Relaxed structures: NbW2CrP2

One point defect at a time was put into NbW2CrP2: Cr-on-P antisite (next to 1 Nb, 8 P and 5 W); Cr-on-Nb antisite; W-on-Nb antisite. The perfect cell has 24 atoms. Its lattice was held, and the atoms relaxed.

A neutral Cr-on-P antisite (next to 1 Nb, 8 P and 5 W) in NbW2CrP2 (P4mm), 24-atom cell, spin-polarized, relaxed in PBE:
{"group": "I4mm", "cell": {"a": 6.364, "c": 17.32}, "sites": [["Cr", "2a", 0, 0, 0.2187], ["Cr", "8c", 0.2468, 0.2468, 0.9597], ["Nb", "2a", 0, 0, 0.3686], ["Nb", "2a", 0, 0, 0.859], ["Nb", "4b", 0, 0.5, 0.3634], ["P", "2a", 0, 0, 0.6994], ["P", "4b", 0, 0.5, 0.199], ["P", "8c", 0.2448, 0.2448, 0.2984], ["W", "2a", 0, 0, 0.0387], ["W", "2a", 0, 0, 0.5384], ["W", "4b", 0, 0.5, 0.0374], ["W", "8c", 0.25, 0.25, 0.6364]]}

A neutral Cr-on-Nb antisite in NbW2CrP2 (P4mm), 24-atom cell, relaxed in PBE:
{"group": "I4mm", "cell": {"a": 6.364, "c": 17.32}, "sites": [["Cr", "2a", 0, 0, 0.8574], ["Cr", "8c", 0.2474, 0.2474, 0.9597], ["Nb", "2a", 0, 0, 0.3602], ["Nb", "4b", 0, 0.5, 0.3631], ["P", "2a", 0, 0, 0.2002], ["P", "2a", 0, 0, 0.703], ["P", "4b", 0, 0.5, 0.2008], ["P", "8c", 0.241, 0.241, 0.8044], ["W", "2a", 0, 0, 0.0348], ["W", "2a", 0, 0, 0.5357], ["W", "4b", 0, 0.5, 0.0368], ["W", "8c", 0.248, 0.248, 0.6377]]}

A neutral W-on-Nb antisite in NbW2CrP2 (P4mm), 24-atom cell, relaxed in PBE:
{"group": "I4mm", "cell": {"a": 6.364, "c": 17.32}, "sites": [["Cr", "8c", 0.2482, 0.2482, 0.9604], ["Nb", "2a", 0, 0, 0.3616], ["Nb", "4b", 0, 0.5, 0.3619], ["P", "2a", 0, 0, 0.2009], ["P", "2a", 0, 0, 0.7025], ["P", "4b", 0, 0.5, 0.2018], ["P", "8c", 0.2475, 0.2475, 0.8008], ["W", "2a", 0, 0, 0.0364], ["W", "2a", 0, 0, 0.5368], ["W", "2a", 0, 0, 0.8605], ["W", "4b", 0, 0.5, 0.0372], ["W", "8c", 0.2489, 0.2489, 0.6387]]}
